Relaxed structures from a DFT study of Fe on In's site in In2O3 (Ia-3); S6-symmetric In site

They can include metastable forms, forms that only their symmetry keeps from distorting, and reference structures, such as a clean host or a free molecule. Many lattices were held, and may come from another functional.

A supercell with the defect (1 Fe, 31 In and 48 O atoms, charge +2, net moment 3 μB), relaxed in r2SCAN:
80
Lattice="0 0 -10.1756 0 10.1756 0 10.1756 0 0" pbc="T T T"
In 7.651 2.174 -10.153
In 2.54 2.888 -10.133
O 8.923 8.94 -9.415
O 3.701 1.361 -9.223
O 6.538 3.743 -9.202
O 1.417 6.502 -9.209
O 9.415 1.253 -8.94
O 1.235 9.416 -8.923
O 6.502 0.967 -8.759
O 0.953 3.702 -8.814
O 8.822 6.141 -8.773
O 6.057 6.544 -8.85
O 4.035 8.774 -8.822
O 3.736 4.126 -8.74
In 5.108 2.569 -7.965
In 0.023 7.651 -8.002
In 8.002 10.153 -7.651
In 2.888 0.043 -7.635
In 2.211 5.108 -7.607
In 7.293 5.114 -7.633
In 0.043 2.54 -7.288
In 5.062 7.633 -7.293
O 1.361 0.953 -6.474
O 8.85 4.119 -6.543
O 3.742 6.072 -6.503
O 9.209 8.759 -6.502
O 6.433 9.202 -6.538
O 4.126 1.436 -6.44
O 6.072 3.673 -6.434
O 0.974 6.538 -6.433
O 8.774 1.354 -6.14
O 6.503 6.434 -6.072
O 3.632 8.85 -6.057
O 1.436 3.736 -6.049
In 0 0 -5.088
In 5.088 0 -5.088
In 2.568 2.211 -5.068
In 7.633 2.883 -5.113
In 0 5.088 -5.088
In 5.088 5.088 -5.088
In 2.542 7.293 -5.062
In 7.608 7.965 -5.108
O 6.544 1.326 -4.118
O 3.672 3.742 -4.104
O 8.74 6.44 -4.126
O 1.402 8.822 -4.035
O 0.967 1.417 -3.674
O 9.202 3.638 -3.742
O 6.434 4.104 -3.672
O 4.104 6.503 -3.742
O 6.05 8.74 -3.736
O 8.815 9.223 -3.701
O 3.743 0.974 -3.638
O 1.326 6.057 -3.632
In 5.113 2.543 -2.883
In 10.133 7.636 -2.887
In 7.965 5.068 -2.568
In 2.174 0.023 -2.525
In 2.883 5.062 -2.542
In 7.288 10.133 -2.54
In 10.153 2.525 -2.173
In 5.068 7.608 -2.211
O 6.14 1.402 -1.354
O 1.354 4.035 -1.402
O 6.44 6.05 -1.435
O 9.223 6.475 -1.361
O 3.674 9.209 -1.417
O 8.94 0.761 -1.253
O 4.118 3.632 -1.326
O 0.761 8.923 -1.236
O 8.759 3.674 -0.966
O 3.638 6.433 -0.974
O 6.474 8.815 -0.953
O 1.252 1.235 -0.76
Fe 0 0 0
In 5.088 0 0
In 0 5.088 0
In 5.088 5.088 0
In 7.635 7.288 -0.043
In 2.525 8.002 -0.023

A supercell with the defect (1 Fe, 63 In and 96 O atoms, charge +2, net moment 3 μB), relaxed in r2SCAN:
160
Lattice="-10.1756 -10.1756 0 -10.1756 0 -10.1756 0 -10.1756 -10.1756" pbc="T T T"
O -11.424 -11.412 -19.588
O -14.277 -13.818 -19.021
O -16.614 -16.232 -18.915
In -13.058 -15.244 -17.812
In -12.345 -10.205 -17.826
In -15.27 -12.722 -17.463
In -10.133 -7.644 -17.463
O -16.608 -14.283 -16.682
O -11.14 -11.6 -16.686
O -13.905 -11.151 -16.704
O -8.82 -9.225 -16.688
O -16.232 -18.915 -16.614
O -14.283 -16.682 -16.608
O -11.585 -8.83 -16.317
O -18.915 -16.614 -16.232
O -13.841 -13.918 -16.239
In -12.722 -17.463 -15.27
In -15.266 -15.266 -15.266
In -12.73 -12.384 -15.269
In -10.168 -10.18 -15.268
In -17.812 -13.058 -15.244
In -7.617 -7.973 -15.248
O -13.818 -19.02 -14.277
O -16.682 -16.608 -14.283
O -11.6 -13.917 -14.299
O -8.758 -11.527 -14.294
O -13.827 -8.836 -14.31
O -11.151 -16.704 -13.905
O -16.239 -13.841 -13.918
O -14.299 -11.6 -13.917
O -11.526 -11.148 -13.879
O -9.204 -8.755 -13.926
O -11.144 -6.524 -13.931
O -13.918 -16.239 -13.841
O -19.021 -14.277 -13.818
O -8.836 -14.31 -13.827
O -6.42 -9.207 -13.828
In -15.244 -17.812 -13.058
In -10.176 -12.728 -13.063
In -17.463 -15.27 -12.722
In -12.384 -15.269 -12.73
In -13.063 -10.176 -12.728
In -7.974 -10.18 -12.717
In -2.889 -10.218 -12.708
In -12.379 -5.103 -12.734
In -15.27 -12.73 -12.384
In -5.103 -12.734 -12.379
In -10.171 -7.634 -12.377
In -10.204 -17.826 -12.345
O -8.829 -16.316 -11.585
O -13.917 -14.299 -11.6
O -16.686 -11.14 -11.599
O -6.425 -11.148 -11.596
O -11.521 -9.21 -11.608
O -8.824 -6.057 -11.593
O -11.148 -13.879 -11.526
O -9.209 -11.608 -11.521
O -14.295 -8.758 -11.527
O -4.034 -8.766 -11.522
O -6.041 -6.525 -11.515
O -11.127 -3.662 -11.531
O -11.411 -19.588 -11.423
O -19.589 -11.422 -11.412
O -16.704 -13.905 -11.151
O -11.599 -16.686 -11.14
O -6.524 -13.932 -11.145
O -13.879 -11.526 -11.148
O -3.662 -11.531 -11.127
O -8.743 -8.83 -11.142
O -11.596 -6.425 -11.148
In -10.179 -15.268 -10.168
In -12.728 -13.063 -10.176
In -7.634 -12.378 -10.171
In -17.826 -12.345 -10.204
In -15.268 -10.168 -10.179
In -10.176 -10.176 -10.176
In -5.083 -10.183 -10.172
In -12.718 -7.974 -10.18
In -7.623 -7.288 -10.175
In -10.172 -5.083 -10.183
In -5.088 -5.088 -10.176
In -12.708 -2.888 -10.217
In -7.644 -17.463 -10.134
In -2.525 -8.006 -10.146
O -8.755 -13.926 -9.203
O -11.608 -11.521 -9.209
O -16.689 -8.82 -9.225
O -6.472 -8.825 -9.203
O -13.828 -6.42 -9.206
O -3.648 -6.446 -9.201
O -8.752 -3.666 -9.212
O -0.763 -8.929 -8.94
O -8.94 -0.764 -8.928
O -9.225 -16.689 -8.82
O -11.527 -14.294 -8.758
O -14.31 -13.827 -8.836
O -16.316 -11.585 -8.829
O -6.056 -11.593 -8.824
O -13.926 -9.203 -8.755
O -3.665 -9.212 -8.752
O -11.142 -8.744 -8.83
O -9.203 -6.472 -8.825
O -6.434 -6.052 -8.751
O -11.522 -4.034 -8.766
O -8.83 -11.142 -8.743
In -10.18 -12.717 -7.974
In -15.248 -7.617 -7.972
In -5.082 -7.621 -7.968
In -10.146 -2.525 -8.006
In -7.973 -15.248 -7.617
In -12.378 -10.171 -7.634
In -7.288 -10.175 -7.623
In -17.463 -10.134 -7.644
In -7.968 -5.082 -7.621
In -2.888 -5.081 -7.629
In -10.175 -7.623 -7.288
In -5.107 -2.539 -7.293
O -13.931 -11.145 -6.524
O -8.825 -9.203 -6.472
O -1.331 -6.075 -6.533
O -11.515 -6.041 -6.524
O -6.433 -4.112 -6.511
O -9.207 -13.828 -6.42
O -11.147 -11.596 -6.425
O -6.052 -8.751 -6.434
O -4.112 -6.51 -6.433
O -9.201 -3.647 -6.446
O -11.593 -8.824 -6.057
O -8.751 -6.434 -6.052
O -3.669 -3.743 -6.068
O -6.533 -1.331 -6.075
O -6.524 -11.515 -6.041
In -12.734 -12.379 -5.103
In -10.183 -10.172 -5.083
In -5.088 -10.176 -5.088
In -7.621 -7.968 -5.082
In -2.539 -7.293 -5.107
In -10.176 -5.088 -5.088
In -5.086 -5.086 -5.086
In 0 -5.088 -5.088
In -7.629 -2.888 -5.081
In -5.088 0 -5.088
O -6.51 -6.433 -4.112
O -1.437 -3.738 -4.119
O -8.766 -11.522 -4.034
O -11.531 -11.126 -3.663
O -9.212 -8.752 -3.666
O -3.743 -6.068 -3.669
O -6.068 -3.67 -3.743
O -4.119 -1.436 -3.738
O -6.446 -9.2 -3.647
In -10.218 -12.707 -2.888
In -5.081 -7.629 -2.888
In -8.006 -10.146 -2.525
In -7.293 -5.107 -2.539
O -3.737 -4.12 -1.436
O -6.074 -6.534 -1.331
O -8.928 -8.939 -0.764
In -5.088 -5.088 0
Fe 0 0 0

A supercell with the defect (1 Fe, 31 In and 48 O atoms, charge +2, net moment 3 μB), relaxed in HSE06:
80
Lattice="0 0 -10.1514 0 10.1514 0 10.1514 0 0" pbc="T T T"
In 7.626 2.171 -10.134
In 2.539 2.888 -10.104
O 8.899 8.916 -9.383
O 3.693 1.36 -9.199
O 6.521 3.734 -9.178
O 1.411 6.486 -9.184
O 9.383 1.253 -8.916
O 1.235 9.383 -8.899
O 0.953 3.693 -8.791
O 8.797 6.127 -8.757
O 6.042 6.526 -8.828
O 4.024 8.757 -8.797
O 6.486 0.967 -8.74
O 3.728 4.117 -8.718
In 0.017 7.626 -7.98
In 5.097 2.563 -7.947
In 2.888 0.047 -7.612
In 2.204 5.097 -7.589
In 7.273 5.101 -7.615
In 7.98 10.134 -7.626
In 0.047 2.539 -7.264
In 5.051 7.615 -7.273
O 1.36 0.953 -6.458
O 8.828 4.109 -6.526
O 3.732 6.059 -6.487
O 9.184 8.74 -6.486
O 6.417 9.178 -6.521
O 4.117 1.433 -6.424
O 6.059 3.665 -6.419
O 0.974 6.521 -6.417
O 8.757 1.354 -6.127
O 6.487 6.419 -6.059
O 1.433 3.728 -6.034
O 3.625 8.828 -6.042
In 0 0 -5.076
In 5.076 0 -5.076
In 2.563 2.204 -5.055
In 7.615 2.878 -5.101
In 0 5.076 -5.076
In 5.076 5.076 -5.076
In 2.537 7.273 -5.051
In 7.589 7.947 -5.097
O 6.526 1.324 -4.109
O 3.665 3.732 -4.092
O 8.718 6.424 -4.117
O 1.395 8.797 -4.024
O 0.967 1.411 -3.665
O 9.178 3.631 -3.734
O 6.419 4.092 -3.665
O 4.092 6.487 -3.732
O 6.034 8.718 -3.728
O 8.791 9.199 -3.693
O 3.734 0.974 -3.631
O 1.324 6.042 -3.625
In 5.101 2.537 -2.878
In 10.104 7.612 -2.887
In 7.947 5.055 -2.563
In 2.171 0.017 -2.525
In 2.878 5.051 -2.537
In 7.264 10.104 -2.539
In 10.134 2.525 -2.171
In 5.055 7.589 -2.204
O 6.127 1.395 -1.354
O 1.354 4.024 -1.395
O 6.424 6.034 -1.433
O 9.198 6.458 -1.36
O 3.665 9.184 -1.411
O 8.916 0.768 -1.253
O 4.109 3.625 -1.324
O 0.768 8.898 -1.235
O 8.74 3.665 -0.967
O 3.631 6.417 -0.974
O 6.458 8.791 -0.953
O 1.253 1.235 -0.768
Fe 0 0 0
In 5.076 0 0
In 0 5.076 0
In 5.076 5.076 0
In 7.612 7.264 -0.047
In 2.525 7.98 -0.017

A supercell with the defect (1 Fe, 31 In and 48 O atoms, charge +2, net moment 3 μB), relaxed in PBEsol:
80
Lattice="0 0 -10.1698 0 10.1698 0 10.1698 0 0" pbc="T T T"
In 7.652 2.166 -10.145
In 2.536 2.885 -10.129
O 8.92 8.941 -9.414
O 3.701 1.36 -9.216
O 6.532 3.737 -9.197
O 1.417 6.498 -9.204
O 9.414 1.25 -8.941
O 1.229 9.414 -8.92
O 6.498 0.965 -8.753
O 0.954 3.701 -8.809
O 8.82 6.137 -8.77
O 6.057 6.537 -8.844
O 4.033 8.77 -8.82
O 3.733 4.122 -8.737
In 5.104 2.568 -7.962
In 0.025 7.652 -8.003
In 8.003 10.145 -7.652
In 2.885 0.041 -7.633
In 2.208 5.104 -7.602
In 7.288 5.109 -7.63
In 0.041 2.536 -7.285
In 5.061 7.63 -7.288
O 1.36 0.954 -6.469
O 8.844 4.112 -6.537
O 3.74 6.07 -6.497
O 9.204 8.753 -6.498
O 6.432 9.197 -6.532
O 4.122 1.433 -6.437
O 6.07 3.673 -6.43
O 0.973 6.532 -6.432
O 8.77 1.35 -6.137
O 6.497 6.43 -6.07
O 3.633 8.844 -6.057
O 1.433 3.733 -6.048
In 0 0 -5.085
In 5.085 0 -5.085
In 2.568 2.208 -5.066
In 7.63 2.881 -5.109
In 0 5.085 -5.085
In 5.085 5.085 -5.085
In 2.54 7.288 -5.061
In 7.602 7.962 -5.104
O 6.537 1.326 -4.112
O 3.673 3.74 -4.1
O 8.737 6.437 -4.122
O 1.4 8.82 -4.033
O 0.965 1.417 -3.672
O 9.197 3.637 -3.737
O 6.43 4.1 -3.672
O 4.1 6.497 -3.739
O 6.048 8.737 -3.733
O 8.809 9.216 -3.701
O 3.737 0.973 -3.637
O 1.326 6.057 -3.633
In 5.109 2.54 -2.881
In 10.129 7.634 -2.885
In 7.962 5.066 -2.568
In 2.166 0.025 -2.518
In 2.881 5.061 -2.54
In 7.285 10.129 -2.536
In 10.145 2.518 -2.166
In 5.066 7.602 -2.208
O 6.137 1.4 -1.35
O 1.35 4.033 -1.4
O 6.437 6.048 -1.433
O 9.216 6.469 -1.36
O 3.672 9.204 -1.417
O 8.941 0.756 -1.25
O 4.112 3.633 -1.326
O 0.756 8.92 -1.229
O 8.753 3.672 -0.965
O 3.637 6.432 -0.973
O 6.469 8.809 -0.954
O 1.25 1.229 -0.756
Fe 0 0 0
In 5.085 0 0
In 0 5.085 0
In 5.085 5.085 0
In 7.634 7.285 -0.041
In 2.518 8.003 -0.025
